Relaxed structures: Ag2Te2Se

Biaxial strain was applied to Ag2Te2Se in the (001) plane. Positive strain is tensile. Indices refer to the conventional cell of the ordered crystal (C2/m). On the hexagonal axes of the simpler crystal in which Se and Te aren't told apart, (001) is of the type {0001}. The atoms and the rest of the lattice relaxed, so that the only stress is the imposed one.

Ag2Te2Se (C2/m), -1.5% biaxial strain in the (001) plane, relaxed in r2SCAN (VASP):
{"group": "C2/m", "cell": {"a": 7.158, "b": 4.092, "c": 9.209, "beta": 105.45}, "sites": [["Ag", "4i", 0.2241, 0.5, 0.1661], ["Se", "2a", 0, 0, 0], ["Te", "4i", 0.0462, 0.5, 0.6515]]}

Ag2Te2Se (C2/m), -1.5% biaxial strain in the (001) plane, relaxed in PBEsol (GPAW):
{"group": "C2/m", "cell": {"a": 7.083, "b": 4.021, "c": 9.049, "beta": 105.43}, "sites": [["Ag", "4i", 0.226, 0.5, 0.168], ["Se", "2a", 0, 0, 0], ["Te", "4i", 0.0452, 0.5, 0.6558]]}

Ag2Te2Se (C2/m), -3% biaxial strain in the (001) plane, relaxed in r2SCAN (VASP):
{"group": "C2/m", "cell": {"a": 7.049, "b": 4.03, "c": 9.352, "beta": 105.15}, "sites": [["Ag", "4i", 0.2248, 0.5, 0.1658], ["Se", "2a", 0, 0, 0], ["Te", "4i", 0.0441, 0.5, 0.649]]}

Ag2Te2Se (C2/m), -3% biaxial strain in the (001) plane, relaxed in PBEsol (GPAW):
{"group": "C2/m", "cell": {"a": 6.975, "b": 3.959, "c": 9.209, "beta": 105.31}, "sites": [["Ag", "4i", 0.2271, 0.5, 0.1677], ["Se", "2a", 0, 0, 0], ["Te", "4i", 0.0419, 0.5, 0.653]]}

Ag2Te2Se (C2/m), -4.5% biaxial strain in the (001) plane, relaxed in r2SCAN (VASP):
{"group": "C2/m", "cell": {"a": 6.94, "b": 3.967, "c": 9.487, "beta": 104.62}, "sites": [["Ag", "4i", 0.2246, 0.5, 0.1658], ["Se", "2a", 0, 0, 0], ["Te", "4i", 0.0436, 0.5, 0.6468]]}

Ag2Te2Se (C2/m), -4.5% biaxial strain in the (001) plane, relaxed in PBEsol (GPAW):
{"group": "C2/m", "cell": {"a": 6.867, "b": 3.898, "c": 9.377, "beta": 105.43}, "sites": [["Ag", "4i", 0.2293, 0.5, 0.1677], ["Se", "2a", 0, 0, 0], ["Te", "4i", 0.0369, 0.5, 0.6503]]}

Ag2Te2Se (C2/m), -4.5% biaxial strain in the (001) plane, other dimensions held, relaxed in r2SCAN (VASP):
{"group": "C2/m", "cell": {"a": 6.94, "b": 3.967, "c": 9.044, "beta": 105.23}, "sites": [["Ag", "4i", 0.2254, 0.5, 0.166], ["Se", "2a", 0, 0, 0], ["Te", "4i", 0.0437, 0.5, 0.6518]]}

Ag2Te2Se (C2/m), -4.5% biaxial strain in the (001) plane, other dimensions held, relaxed in PBEsol (GPAW):
{"group": "C2/m", "cell": {"a": 6.867, "b": 3.898, "c": 8.872, "beta": 105.26}, "sites": [["Ag", "4i", 0.2276, 0.5, 0.167], ["Se", "2a", 0, 0, 0], ["Te", "4i", 0.0415, 0.5, 0.6554]]}
